Relaxed structures: GeSi3O8

In GeSi3O8, every Ge atom was replaced by C, Ti or Sn. Each began in the structure of GeSi3O8, and the atoms and the lattice relaxed within its symmetry.

TiSi3O8 (C2), held on the lattice of GeSi3O8, relaxed in PBEsol (VASP) (doubtful):
{"group": "C2", "cell": {"a": 7.115, "b": 7.11, "c": 7.011, "beta": 90.26}, "sites": [["O", "4c", 0.0464, 0.3256, 0.7885], ["O", "4c", 0.065, 0.6833, 0.6789], ["O", "4c", 0.1722, 0.9461, 0.4329], ["O", "4c", 0.1985, 0.0441, 0.0633], ["Si", "2b", 0, 0.8128, 0.5], ["Si", "4c", 0.1865, 0.4999, 0.7399], ["Ti", "2a", 0, 0.1889, 0]]}
